Orthorhombic TaZr2MoB8 from first principles

TaZr2MoB8 was built from HfZr2MoB8 (Pmmm; itself made from ZrTaB4 by substitution) by replacing Hf by Ta.

How was it computed?
The geometry is from PBEsol (VASP, 520 eV cutoff) under symmetry constraints. Values from the machine-learned potential PET-OMat-S follow a separate relaxation.

Computing times, on virtual CPUs of a shared server
Method | k-points | One run
PBEsol (VASP) | 10×6×5 | not given
r2SCAN (Quantum ESPRESSO) | 10×6×5 | 2.5 min on 12 CPUs
PET-OMat-S | n/a | under 1 s on 1 CPU
One run is the wall time to compute the 12-atom cell from scratch, at fixed geometry with those k-points, plus any analysis of its bands, orbitals and charges, which differs between methods.

The density of states is a broadened average over interpolated bands, and can be 20% or more from the value at the Fermi level itself.

Where are the atoms?
data_TaZr2MoB8
_symmetry_space_group_name_H-M 'Pmmm'
_symmetry_Int_Tables_number 47
_cell_length_a 3.113
_cell_length_b 5.385
_cell_length_c 6.74
_cell_angle_alpha 90
_cell_angle_beta 90
_cell_angle_gamma 90
loop_
_atom_site_label
_atom_site_fract_x
_atom_site_fract_y
_atom_site_fract_z
B1 0 0.3327 0.2402
B2 0.5 0.1663 0.2406
Zr1 0 0 0.5
Zr2 0.5 0.5 0.5
Mo1 0 0 0
Ta1 0.5 0.5 0

What is known of its stability?
At 0 K, PET-OMat-S finds no imaginary vibration in a supercell of 48 atoms.

What does the calculation predict?
Property | Method and value
Formation energy (eV/atom) | PBEsol gives −0.811, PET-OMat-S gives −0.741
Volume per atom (Å³) | PBEsol gives 9.42, PET-OMat-S gives 9.61
Bulk modulus (GPa) | PET-OMat-S gives 257
Density of states within 0.4 eV of E_F (states/eV per atom) | PBEsol gives 0.28

It has no band gap in PBEsol, and the states at the Fermi level are mainly Mo d, Zr d and B p.